Relaxed structures: CV2

In CV2, every V atom was replaced by Sc, Nb or Ta. Each began in the structure of CV2, and the atoms and the lattice relaxed within its symmetry.

CNb2 (P-3m1), held on the lattice of CV2, relaxed in r2SCAN (VASP):
{"group": "P-3m1", "cell": {"a": 2.88, "c": 4.504}, "sites": [["C", "1a", 0, 0, 0], ["Nb", "2d", "1/3", "2/3", 0.2659]]}

CNb2 (P-3m1), held on the lattice of CV2, relaxed in PBEsol (VASP):
{"group": "P-3m1", "cell": {"a": 2.861, "c": 4.481}, "sites": [["C", "1a", 0, 0, 0], ["Nb", "2d", "1/3", "2/3", 0.2661]]}
